Computed properties of ScHfZr2 (Pnma)

The starting structure is a calculated one from the Alexandria database (agm003614223).

Structure relaxed by r2SCAN in our DFT code. Also run on that structure: the hybrid HSE06 (our DFT code). Relaxed separately: PBEsol (our DFT code) and the machine-learned potential PET-OMAD-S.

Computing times, on virtual CPUs of a shared AMD EPYC server
Method | k-points | One run
r2SCAN (our DFT code) | 6×6×3 | 90 s on 2 CPUs
r2SCAN (VASP) | 6×6×3 | not given
PBEsol (our DFT code) | 6×6×3 | 90 s on 1 CPU
r2SCAN+SOC (our DFT code) | 6×6×3 | 82 s on 6 CPUs
v2-sregTM (VASP) | 6×6×3 | not given
HSE06 (our DFT code) | 6×6×3 | 62 s on 12 CPUs
PET-OMAD-S | n/a | under 1 s on 1 CPU
One run is the wall time to compute the 16-atom cell from scratch, at fixed geometry with those k-points, plus any analysis of its bands, orbitals and charges, which differs between methods.

HSE06 tends to make a metal's bands too wide and its moments too large, so a GGA is often nearer to measurement. The density of states is a broadened average over interpolated bands, and can be 20% or more from the value at the Fermi level itself.

data_ScHfZr2
_symmetry_space_group_name_H-M 'Pnma'
_symmetry_Int_Tables_number 62
_cell_length_a 5.631
_cell_length_b 5.079
_cell_length_c 13.031
_cell_angle_alpha 90
_cell_angle_beta 90
_cell_angle_gamma 90
loop_
_atom_site_label
_atom_site_fract_x
_atom_site_fract_y
_atom_site_fract_z
Sc1 0.0857 0.25 0.9379
Zr1 0.0785 0.25 0.6848
Zr2 0.0852 0.25 0.1888
Hf1 0.079 0.25 0.4389

Property | Method and value
Formation energy (eV/atom) | r2SCAN gives −0.018, PBEsol gives −0.019, PET-OMAD-S gives −0.014
Volume per atom (Å³) | r2SCAN gives 23.29, PBEsol gives 22.32, PET-OMAD-S gives 22.35
Bulk modulus (GPa) | PBEsol gives 92, PET-OMAD-S gives 82
Density of states within 0.4 eV of E_F (states/eV per atom) | r2SCAN gives 0.92, HSE06 gives 0.65, PBEsol gives 1.02
Shear modulus (GPa) | PBEsol gives 49, PET-OMAD-S gives 38
Debye temperature from elasticity (K) | PBEsol gives 299, PET-OMAD-S gives 264
Highest phonon at Γ (cm⁻¹) | PBEsol gives 218, PET-OMAD-S gives 215

It has no band gap in r2SCAN, and the states at the Fermi level are mainly Zr d, Hf d and Sc d. It has none in HSE06 either.

At 0 K, PBEsol finds no imaginary vibration at the zone centre.